Relaxed structures: SrTiO3

In SrTiO3, every Ti atom was replaced by Zr or Hf. Each began in the structure of SrTiO3, and the atoms and the lattice relaxed within its symmetry.

SrZrO3 (P63/mmc), unstable to distortion according to a learned potential, relaxed in PBEsol:
{"group": "P6_3/mmc", "cell": {"a": 5.874, "c": 14.676}, "sites": [["O", "6h", 0.0143, 0.5072, 0.75], ["O", "12k", 0.1597, 0.3195, 0.5871], ["Sr", "2b", 0, 0, 0.25], ["Sr", "4f", "1/3", "2/3", 0.1258], ["Zr", "2a", 0, 0, 0], ["Zr", "4f", "1/3", "2/3", 0.6503]]}

SrHfO3 (P63/mmc), unstable to distortion according to a learned potential, relaxed in PBEsol:
{"group": "P6_3/mmc", "cell": {"a": 5.845, "c": 14.578}, "sites": [["Hf", "2a", 0, 0, 0], ["Hf", "4f", "1/3", "2/3", 0.6505], ["O", "6h", 0.0154, 0.5077, 0.75], ["O", "12k", 0.1605, 0.3209, 0.5863], ["Sr", "2b", 0, 0, 0.25], ["Sr", "4f", "1/3", "2/3", 0.1237]]}

SrHfO3 (P63/mmc), held on the lattice of SrTiO3, relaxed in PBEsol:
{"group": "P6_3/mmc", "cell": {"a": 5.549, "c": 13.694}, "sites": [["Hf", "2a", 0, 0, 0], ["Hf", "4f", "1/3", "2/3", 0.6533], ["O", "6h", 0.0044, 0.5022, 0.25], ["O", "12k", 0.1606, 0.3212, 0.5864], ["Sr", "2b", 0, 0, 0.25], ["Sr", "4f", "1/3", "2/3", 0.1113]]}
